Computed properties of Ca4Ag16Bi3Sb (P-43m)

This crystal was built from CaAg4Bi (F-43m) by replacing 25% of the Bi by Sb in an ordered pattern.

Method
Structure relaxed by r2SCAN in our DFT code. Relaxed separately: PBEsol (our DFT code), the machine-learned potential PET-MAD-S 1.6 and OFR2 (VASP).

Computing times, on virtual CPUs of a shared AMD EPYC server
Method | k-points | One run
r2SCAN (our DFT code) | 4×4×4 | 1.7 min on 2 CPUs
PBEsol (our DFT code) | 4×4×4 | 54 s on 2 CPUs
r2SCAN+SOC (our DFT code) | 4×4×4 | 2.7 min on 8 CPUs
OFR2 (VASP) | 4×4×4 | not given
HSE06 (our DFT code) | 4×4×4 | 2.6 min on 16 CPUs
PET-MAD-S 1.6 | n/a | under 1 s on 1 CPU
One run is the wall time to compute the 24-atom cell from scratch, at fixed geometry with those k-points, plus any analysis of its bands, orbitals and charges, which differs between methods.

OFR2 is an orbital-free form of r2SCAN, made for metals, which takes the density's Laplacian in place of the kinetic energy density. The density of states is a broadened average over interpolated bands, and can be 20% or more from the value at the Fermi level itself.

Structure
Cubic, P-43m (No. 215), with a = 8.002 Å
Ca 4e (0.252, 0.252, 0.748)
Ag 12i (0.124, 0.376, 0.376), 4e (0.124, 0.124, 0.124)
Sb 1b (1/2, 1/2, 1/2)
Bi 3d (0, 0, 1/2)

Properties
Formation energy (eV/atom): r2SCAN gives −0.238, PBEsol gives −0.260, PET-MAD-S 1.6 gives −0.216, OFR2 gives −0.233
Volume per atom (Å³): r2SCAN gives 21.35, PBEsol gives 20.60, PET-MAD-S 1.6 gives 21.23, OFR2 gives 20.72
Bulk modulus (GPa): PBEsol gives 80, PET-MAD-S 1.6 gives 66
Density of states within 0.4 eV of E_F (states/eV per atom): r2SCAN gives 0.34, PBEsol gives 0.33, OFR2 gives 0.34
Shear modulus (GPa): PBEsol gives 28, PET-MAD-S 1.6 gives 18
Debye temperature from elasticity (K): PBEsol gives 216, PET-MAD-S 1.6 gives 177

It has no band gap in r2SCAN. It has none in HSE06 either. With 6×6×6 k-points in place of 4×4×4, r2SCAN gives a density of states within 0.4 eV of E_F of 0.31 states/eV per atom.

Stability
At 0 K, PBEsol finds no imaginary vibration at the zone centre.